Relaxed structures: In2TlScBr6

In In2TlScBr6 at 8 GPa, every Br atom was replaced by Cl or I. Each began in the structure of In2TlScBr6, and the atoms and the lattice relaxed at 8 GPa within its symmetry.

In2TlScBr6 (Fm-3m), at 8 GPa, relaxed in PBE (VASP):
{"group": "Fm-3m", "cell": {"a": 10.648}, "sites": [["Br", "24e", 0, 0, 0.2361], ["In", "8c", 0.25, 0.25, 0.25], ["Sc", "4a", 0, 0, 0], ["Tl", "4b", 0, 0, 0.5]]}

In2TlScCl6 (Fm-3m), at 8 GPa, relaxed in PBEsol (Quantum ESPRESSO):
{"group": "Fm-3m", "cell": {"a": 10.075}, "sites": [["Cl", "24e", 0, 0, 0.2335], ["In", "8c", 0.25, 0.25, 0.25], ["Sc", "4a", 0, 0, 0], ["Tl", "4b", 0, 0, 0.5]]}

In2TlScCl6 (Fm-3m), at 8 GPa, relaxed in PBE (VASP):
{"group": "Fm-3m", "cell": {"a": 10.232}, "sites": [["Cl", "24e", 0, 0, 0.2328], ["In", "8c", 0.25, 0.25, 0.25], ["Sc", "4a", 0, 0, 0], ["Tl", "4b", 0, 0, 0.5]]}

In2TlScCl6 (Fm-3m), at 8 GPa, relaxed in LDA (CP2K):
{"group": "Fm-3m", "cell": {"a": 9.994}, "sites": [["Cl", "24e", 0, 0, 0.2335], ["In", "8c", 0.25, 0.25, 0.25], ["Sc", "4a", 0, 0, 0], ["Tl", "4b", 0, 0, 0.5]]}

In2TlScI6 (Fm-3m), at 8 GPa, relaxed in PBEsol (Quantum ESPRESSO):
{"group": "Fm-3m", "cell": {"a": 11.058}, "sites": [["I", "24e", 0, 0, 0.2408], ["In", "8c", 0.25, 0.25, 0.25], ["Sc", "4a", 0, 0, 0], ["Tl", "4b", 0, 0, 0.5]]}

In2TlScI6 (Fm-3m), at 8 GPa, relaxed in PBE (VASP):
{"group": "Fm-3m", "cell": {"a": 11.234}, "sites": [["I", "24e", 0, 0, 0.2403], ["In", "8c", 0.25, 0.25, 0.25], ["Sc", "4a", 0, 0, 0], ["Tl", "4b", 0, 0, 0.5]]}

In2TlScI6 (Fm-3m), at 8 GPa, relaxed in LDA (CP2K):
{"group": "Fm-3m", "cell": {"a": 11.022}, "sites": [["I", "24e", 0, 0, 0.2404], ["In", "8c", 0.25, 0.25, 0.25], ["Sc", "4a", 0, 0, 0], ["Tl", "4b", 0, 0, 0.5]]}
